Relaxed structures: In3GaAlP5

In In3GaAlP5, every P atom was replaced by As or Sb. Each began in the structure of In3GaAlP5, and the atoms and the lattice relaxed within its symmetry.

In3GaAlP5 (Imm2), relaxed in r2SCAN:
{"group": "Imm2", "cell": {"a": 4.042, "b": 4.042, "c": 28.745}, "sites": [["Al", "2b", 0, 0.5, 0.9984], ["Ga", "2b", 0, 0.5, 0.8016], ["In", "2b", 0, 0.5, 0.203], ["In", "2b", 0, 0.5, 0.4001], ["In", "2b", 0, 0.5, 0.5969], ["P", "2a", 0, 0, 0.15], ["P", "2a", 0, 0, 0.3466], ["P", "2a", 0, 0, 0.5432], ["P", "2a", 0, 0, 0.7565], ["P", "2a", 0, 0, 0.9537]]}

In3GaAlAs5 (Imm2), relaxed in PBEsol:
{"group": "Imm2", "cell": {"a": 4.18, "b": 4.18, "c": 29.624}, "sites": [["Al", "2a", 0, 0, 0.9986], ["As", "2b", 0, 0.5, 0.1499], ["As", "2b", 0, 0.5, 0.3469], ["As", "2b", 0, 0.5, 0.5436], ["As", "2b", 0, 0.5, 0.756], ["As", "2b", 0, 0.5, 0.9535], ["Ga", "2a", 0, 0, 0.8015], ["In", "2a", 0, 0, 0.2028], ["In", "2a", 0, 0, 0.4001], ["In", "2a", 0, 0, 0.597]]}

In3GaAlAs5 (Imm2), held on the lattice of In3GaAlP5, relaxed in r2SCAN:
{"group": "Imm2", "cell": {"a": 4.042, "b": 4.042, "c": 28.745}, "sites": [["Al", "2a", 0, 0, 0.9984], ["As", "2b", 0, 0.5, 0.1499], ["As", "2b", 0, 0.5, 0.3467], ["As", "2b", 0, 0.5, 0.5431], ["As", "2b", 0, 0.5, 0.7565], ["As", "2b", 0, 0.5, 0.9538], ["Ga", "2a", 0, 0, 0.8016], ["In", "2a", 0, 0, 0.203], ["In", "2a", 0, 0, 0.4002], ["In", "2a", 0, 0, 0.5968]]}

In3GaAlAs5 (Imm2), held on the lattice of In3GaAlP5, relaxed in PBEsol:
{"group": "Imm2", "cell": {"a": 4.029, "b": 4.03, "c": 28.597}, "sites": [["Al", "2a", 0, 0, 0.9984], ["As", "2b", 0, 0.5, 0.1499], ["As", "2b", 0, 0.5, 0.3467], ["As", "2b", 0, 0.5, 0.5432], ["As", "2b", 0, 0.5, 0.7565], ["As", "2b", 0, 0.5, 0.9537], ["Ga", "2a", 0, 0, 0.8016], ["In", "2a", 0, 0, 0.203], ["In", "2a", 0, 0, 0.4001], ["In", "2a", 0, 0, 0.5968]]}
